Relaxed structures: Ga6P2As3Sb

In Ga6P2As3Sb, one Ga atom in 12 (next to 1 As and 3 P) was replaced by Si, Er or Pb. All runs used one cell of 24 atoms, in which the atoms and the lattice relaxed.

Ga6P2As3Sb (Pm), relaxed in r2SCAN:
{"group": "Pm", "cell": {"a": 6.954, "b": 4.012, "c": 9.808, "beta": 90.03}, "sites": [["As", "1a", 0.3276, 0, 0.407], ["As", "1a", 0.6713, 0, 0.0902], ["As", "1b", 0.8395, 0.5, 0.4202], ["Ga", "1a", 0.0072, 0, 0.9969], ["Ga", "1a", 0.3114, 0, 0.6567], ["Ga", "1a", 0.6696, 0, 0.3402], ["Ga", "1b", 0.1631, 0.5, 0.3211], ["Ga", "1b", 0.4931, 0.5, 0.0157], ["Ga", "1b", 0.854, 0.5, 0.6698], ["P", "1a", 0.0016, 0, 0.752], ["P", "1b", 0.1625, 0.5, 0.0798], ["Sb", "1b", 0.4991, 0.5, 0.7505]]}

Ga6P2As3Sb (Pm), relaxed in PBEsol:
{"group": "Pm", "cell": {"a": 6.939, "b": 4.003, "c": 9.782, "beta": 90.02}, "sites": [["As", "1a", 0.3274, 0, 0.4066], ["As", "1a", 0.6716, 0, 0.0902], ["As", "1b", 0.8397, 0.5, 0.4206], ["Ga", "1a", 0.0074, 0, 0.9968], ["Ga", "1a", 0.3111, 0, 0.6565], ["Ga", "1a", 0.6697, 0, 0.3406], ["Ga", "1b", 0.1629, 0.5, 0.3206], ["Ga", "1b", 0.4929, 0.5, 0.0159], ["Ga", "1b", 0.8544, 0.5, 0.6703], ["P", "1a", 0.0015, 0, 0.7523], ["P", "1b", 0.1622, 0.5, 0.0793], ["Sb", "1b", 0.4991, 0.5, 0.7504]]}

Si substituting for Ga (next to 1 As and 3 P) in Ga6P2As3Sb (Pm), 1 in 12, relaxed in r2SCAN:
24
Lattice="-6.9488 4.0377 0.0295 6.9488 4.0377 -0.0295 0.0415 4.0377 -9.7563" pbc="T T T"
Ga 3.467 6.031 -9.623
Ga -3.482 6.082 -9.593
P 1.135 6.002 -9.028
P 1.135 10.149 -9.028
As -2.248 8.075 -8.862
As 4.736 8.075 -8.914
Ga 1.148 6.031 -6.645
Ga 1.148 10.12 -6.645
Ga -2.252 4.038 -6.409
Ga -2.267 8.075 -6.416
As 2.289 8.075 -5.866
As 2.301 4.038 -5.799
As 5.865 6.048 -5.661
As -1.084 6.065 -5.632
Ga 2.177 4.038 -3.355
Ga 2.176 8.075 -3.39
Ga -0.996 2.025 -3.175
Ga -0.996 6.05 -3.175
Sb 3.471 6.062 -2.46
P 0.026 4.038 -2.411
Sb -3.478 6.051 -2.431
P 0.04 8.075 -2.334
Si -6.87 4.038 0.014
Ga 0.043 4.038 -0.022

Si substituting for Ga (next to 1 As and 3 P) in Ga6P2As3Sb (Pm), 1 in 12, relaxed in PBEsol:
24
Lattice="-6.9441 4.02 0.0235 6.9441 4.02 -0.0235 0.033 4.02 -9.7429" pbc="T T T"
Ga 3.458 6.003 -9.607
Ga -3.486 6.057 -9.583
P 1.129 5.974 -9.016
P 1.129 10.106 -9.016
As 4.725 8.04 -8.896
As -2.251 8.04 -8.843
Ga 1.141 6.004 -6.64
Ga 1.141 10.077 -6.64
Ga -2.249 4.02 -6.397
Ga -2.269 8.04 -6.4
As 2.286 8.04 -5.864
As 2.296 4.02 -5.789
As -1.083 6.039 -5.62
As 5.861 6.021 -5.644
Ga 2.168 8.04 -3.392
Ga 2.171 4.02 -3.349
Ga -0.997 2.015 -3.168
Ga -0.997 6.025 -3.168
Sb 3.468 6.038 -2.454
P 0.024 4.02 -2.405
Sb -3.476 6.022 -2.431
P 0.037 8.04 -2.334
Si -6.884 4.02 0
Ga 0.031 4.02 -0.027

Pb substituting for Ga (next to 1 As and 3 P) in Ga6P2As3Sb (Pm), 1 in 12, relaxed in r2SCAN:
24
Lattice="-7.019 4.0722 -0.0043 7.019 4.0722 0.0043 -0.006 4.0722 -9.9659" pbc="T T T"
Ga -3.556 6.083 -9.806
Ga 3.463 6.134 -9.801
P 1.226 6.333 -9.057
As -2.345 8.144 -9.069
P 1.226 9.956 -9.057
As 4.601 8.144 -9.007
Ga 1.162 6.152 -6.696
Ga 1.162 10.137 -6.696
Ga -2.332 4.072 -6.584
Ga -2.337 8.144 -6.589
As 2.285 4.072 -5.903
As -1.148 6.099 -5.82
As 5.871 6.117 -5.816
As 2.337 8.144 -5.834
Ga -1.066 2.065 -3.361
Ga 2.172 4.072 -3.42
Ga -1.066 6.079 -3.361
Ga 2.221 8.144 -3.408
P -0.019 8.144 -2.754
P -0.009 4.072 -2.487
Sb -3.533 6.122 -2.469
Sb 3.486 6.095 -2.465
Pb -6.877 4.072 -0.054
Ga 0.016 4.072 -0.039

Pb substituting for Ga (next to 1 As and 3 P) in Ga6P2As3Sb (Pm), 1 in 12, relaxed in PBEsol:
24
Lattice="-7.0289 4.0689 0.006 7.0289 4.0689 -0.006 0.0084 4.0689 -9.8925" pbc="T T T"
Ga -3.552 6.119 -9.738
Ga 3.477 6.088 -9.744
P 1.234 6.272 -9.025
As -2.301 8.138 -9.001
P 1.234 10.003 -9.025
As 4.52 8.138 -8.915
Ga 1.176 6.132 -6.659
Ga 1.176 10.144 -6.659
Ga -2.333 4.069 -6.484
Ga -2.32 8.138 -6.523
As 2.311 4.069 -5.877
As -1.13 6.098 -5.779
As 5.899 6.109 -5.785
As 2.331 8.138 -5.808
Ga 2.192 4.069 -3.405
Ga 2.238 8.138 -3.378
Ga -1.037 2.066 -3.323
Ga -1.037 6.072 -3.323
P 0.004 8.138 -2.692
P 0.016 4.069 -2.473
Sb -3.513 6.12 -2.462
Sb 3.516 6.087 -2.468
Pb -7.007 4.069 -0.015
Ga 0.045 4.069 -0.047
